Relaxed structures: Bi2ZrWO8

One point defect at a time was put into Bi2ZrWO8: O vacancy (site 1 of 4); Bi vacancy (site 2 of 2); W-on-Bi antisite (site 2 of 2). The perfect cell has 24 atoms. Its lattice was held, and the atoms relaxed.

A neutral O vacancy (site 1 of 4) in Bi2ZrWO8 (C2), 24-atom cell, relaxed in PBEsol (VASP):
23
Lattice="-3.0902 2.5437 -5.6069 -3.0902 2.5437 5.6069 4.9584 5.0875 0" pbc="T T T"
O 0.539 6.335 -3.161
O -1.698 3.849 -3.128
O -1.434 1.187 -2.401
O 0.781 3.906 -2.402
O -1.887 6.303 -2.394
O 0.094 8.914 -2.403
W -0.584 5.108 -1.802
Bi -3.097 2.58 -1.14
O -1.294 3.983 -0.52
O 0.141 6.217 -0.516
O -4.077 3.814 0.426
O 1.511 3.808 0.358
O -2.636 6.429 0.46
O 2.803 6.496 0.453
Bi -0.118 2.387 1.041
Bi -0.998 7.725 1.246
Zr 2.206 5.062 1.698
Zr -3.376 5.094 1.781
O 0.729 6.369 2.51
O -2.072 3.735 2.666
W 1.746 7.5 3.61
Bi -0.86 4.85 4.504
O 1.298 6.799 5.226

A neutral Bi vacancy (site 2 of 2) in Bi2ZrWO8 (C2), 24-atom cell, spin-polarized, relaxed in PBEsol (VASP):
23
Lattice="-3.0902 2.5437 -5.6069 -3.0902 2.5437 5.6069 4.9584 5.0875 0" pbc="T T T"
O 0.573 6.141 -3.318
O -1.734 3.984 -3.161
O -1.948 6.368 -2.42
O -1.178 1.165 -2.276
O 0.658 3.818 -2.308
W -0.667 5.061 -1.726
O -0.039 6.347 -0.598
O -1.346 4.018 -0.444
O 1.367 3.824 0.381
O 3.397 6.236 0.539
O -2.585 6.391 0.485
O -4.548 3.792 0.681
Bi -0.967 7.479 1.159
Bi -0.32 2.706 1.325
Zr 2.319 5.045 1.696
Zr -3.537 5.102 1.785
O 0.336 6.227 2.272
O -1.864 3.925 2.514
O 2.952 6.502 3.154
W -3.033 2.617 4.061
Bi -0.642 5.171 4.208
O 1.085 6.454 5.112
O -2.066 3.608 5.224

A neutral W-on-Bi antisite (site 2 of 2) in Bi2ZrWO8 (C2), 24-atom cell, spin-polarized, relaxed in PBEsol (VASP):
24
Lattice="-3.0902 2.5437 -5.6069 -3.0902 2.5437 5.6069 4.9584 5.0875 0" pbc="T T T"
O -2.053 3.508 -2.895
O 0.831 6.667 -2.895
O 0.627 3.898 -2.474
O -1.849 6.276 -2.474
O -4.72 3.95 -2.328
O 3.498 6.225 -2.328
W -0.611 5.087 -1.718
W -3.09 2.544 -1.286
O -1.446 3.844 -0.539
O 0.224 6.331 -0.539
O -3.94 3.617 0.236
O 2.718 6.558 0.236
O 1.512 3.756 0.443
O -2.734 6.419 0.443
Bi -0.414 2.588 1.214
Bi -0.808 7.587 1.214
Zr -3.537 5.077 1.72
Zr 2.315 5.098 1.72
O -2.102 3.811 2.456
O 0.88 6.363 2.456
W -3.09 2.544 3.805
Bi -0.611 5.087 4.464
O -2.386 3.683 5.143
O 1.164 6.492 5.143
